Relaxed structures: Co7Pd4Ni3

The amount of Zn in Co7Pd4Ni3 was varied, by putting it in place of one Co atom (site 1 of 7) in cells of 56 and 14 atoms. In each cell the atoms and the lattice relaxed.

Co7Pd4Ni3 (P3m1), spin-polarized, relaxed in r2SCAN:
{"group": "P3m1", "cell": {"a": 2.59, "c": 29.098}, "sites": [["Co", "1a", 0, 0, 0.0253], ["Co", "1a", 0, 0, 0.6223], ["Co", "1a", 0, 0, 0.7576], ["Co", "1c", "2/3", "1/3", 0.0918], ["Co", "1c", "2/3", "1/3", 0.6879], ["Co", "1c", "2/3", "1/3", 0.8231], ["Co", "1c", "2/3", "1/3", 0.9587], ["Ni", "1a", 0, 0, 0.3247], ["Ni", "1a", 0, 0, 0.8909], ["Ni", "1c", "2/3", "1/3", 0.3895], ["Pd", "1a", 0, 0, 0.1653], ["Pd", "1a", 0, 0, 0.4647], ["Pd", "1c", "2/3", "1/3", 0.2495], ["Pd", "1c", "2/3", "1/3", 0.5488]]}

Zn substituting for Co (site 1 of 7) in Co7Pd4Ni3 (P3m1), 3.57% Zn, spin-polarized, relaxed in r2SCAN:
{"group": "P3m1", "cell": {"a": 5.193, "c": 29.108}, "sites": [["Co", "1a", 0, 0, 0.6223], ["Co", "1a", 0, 0, 0.7572], ["Co", "1b", "1/3", "2/3", 0.0897], ["Co", "1b", "1/3", "2/3", 0.6876], ["Co", "1b", "1/3", "2/3", 0.8226], ["Co", "1b", "1/3", "2/3", 0.9585], ["Co", "3d", 0, 0.5, 0.6222], ["Co", "3d", 0.0002, 0.5001, 0.7572], ["Co", "3d", 0.3335, 0.1668, 0.6876], ["Co", "3d", 0.3338, 0.1669, 0.8225], ["Co", "3d", 0.3348, 0.1674, 0.957], ["Co", "3d", 0.3363, 0.1682, 0.0935], ["Co", "3d", 0.5053, 0.0106, 0.025], ["Ni", "1a", 0, 0, 0.3248], ["Ni", "1a", 0, 0, 0.8898], ["Ni", "1b", "1/3", "2/3", 0.3904], ["Ni", "3d", 0.0003, 0.5001, 0.8904], ["Ni", "3d", 0.3372, 0.1686, 0.39], ["Ni", "3d", 0.502, 0.0039, 0.3252], ["Pd", "1a", 0, 0, 0.1664], ["Pd", "1a", 0, 0, 0.4648], ["Pd", "1b", "1/3", "2/3", 0.2502], ["Pd", "1b", "1/3", "2/3", 0.5488], ["Pd", "3d", 0.0007, 0.5003, 0.166], ["Pd", "3d", 0.3332, 0.1666, 0.5489], ["Pd", "3d", 0.3336, 0.1668, 0.2501], ["Pd", "3d", 0.5001, 0.0001, 0.465], ["Zn", "1a", 0, 0, 0.0254]]}

Zn substituting for Co (site 1 of 7) in Co7Pd4Ni3 (P3m1), 3.57% Zn, spin-polarized, relaxed in PBEsol:
{"group": "P3m1", "cell": {"a": 5.153, "c": 28.817}, "sites": [["Co", "1a", 0, 0, 0.6226], ["Co", "1a", 0, 0, 0.7567], ["Co", "1b", "1/3", "2/3", 0.0904], ["Co", "1b", "1/3", "2/3", 0.6884], ["Co", "1b", "1/3", "2/3", 0.8226], ["Co", "1b", "1/3", "2/3", 0.9589], ["Co", "3d", 0.3332, 0.1666, 0.6885], ["Co", "3d", 0.3345, 0.1672, 0.8226], ["Co", "3d", 0.3371, 0.1686, 0.0929], ["Co", "3d", 0.3374, 0.1687, 0.9567], ["Co", "3d", 0.5001, 0.0001, 0.6228], ["Co", "3d", 0.5001, 0.0001, 0.7565], ["Co", "3d", 0.5028, 0.0055, 0.0251], ["Ni", "1a", 0, 0, 0.3245], ["Ni", "1a", 0, 0, 0.8899], ["Ni", "1b", "1/3", "2/3", 0.3906], ["Ni", "3d", 0.0014, 0.5007, 0.89], ["Ni", "3d", 0.3332, 0.1666, 0.3906], ["Ni", "3d", 0.5, 0.0001, 0.3245], ["Pd", "1a", 0, 0, 0.1663], ["Pd", "1a", 0, 0, 0.4654], ["Pd", "1b", "1/3", "2/3", 0.2496], ["Pd", "1b", "1/3", "2/3", 0.5489], ["Pd", "3d", 0, 0.5, 0.4654], ["Pd", "3d", 0.0004, 0.5002, 0.1661], ["Pd", "3d", 0.3333, 0.1667, 0.5489], ["Pd", "3d", 0.3334, 0.1667, 0.2497], ["Zn", "1a", 0, 0, 0.0248]]}

Zn substituting for Co (site 1 of 7) in Co7Pd4Ni3 (P3m1), 14.3% Zn, spin-polarized, relaxed in r2SCAN:
14
Lattice="2.602 0 0 -1.301 2.2534 0 0 0 29.3581" pbc="T T T"
Zn 0 0 0.736
Co 1.301 0.751 2.869
Pd 0 0 5
Pd 1.301 0.751 7.437
Ni 0 0 9.613
Ni 1.301 0.751 11.496
Pd 0 0 13.669
Pd 1.301 0.751 16.108
Co 0 0 18.238
Co 1.301 0.751 20.138
Co 0 0 22.153
Co 1.301 0.751 24.054
Ni 0 0 26.016
Co 1.301 0.751 27.979

Zn substituting for Co (site 1 of 7) in Co7Pd4Ni3 (P3m1), 14.3% Zn, spin-polarized, relaxed in PBEsol:
14
Lattice="2.5847 0 0 -1.2924 2.2384 0 0 0 28.9815" pbc="T T T"
Zn 0 0 0.725
Co 1.292 0.746 2.794
Pd 0 0 4.897
Pd 1.292 0.746 7.299
Ni 0 0 9.45
Ni 1.292 0.746 11.348
Pd 0 0 13.5
Pd 1.292 0.746 15.902
Co 0 0 18.025
Co 1.292 0.746 19.919
Co 0 0 21.877
Co 1.292 0.746 23.782
Ni 0 0 25.72
Co 1.292 0.746 27.634

Zn substituting for Co (site 1 of 7) in Co7Pd4Ni3 (P3m1), 14.3% Zn, spin-polarized, relaxed in HSE06:
14
Lattice="2.6958 0 0 -1.3479 2.3346 0 0 0 29.3957" pbc="T T T"
Zn 0 0 0.74
Co 1.348 0.778 2.948
Pd 0 0 5.072
Pd 1.348 0.778 7.467
Ni 0 0 9.565
Ni 1.348 0.778 11.548
Pd 0 0 13.678
Pd 1.348 0.778 16.072
Co 0 0 18.171
Co 1.348 0.778 20.098
Co 0 0 22.179
Co 1.348 0.778 24.094
Ni 0 0 26.108
Co 1.348 0.778 28.03
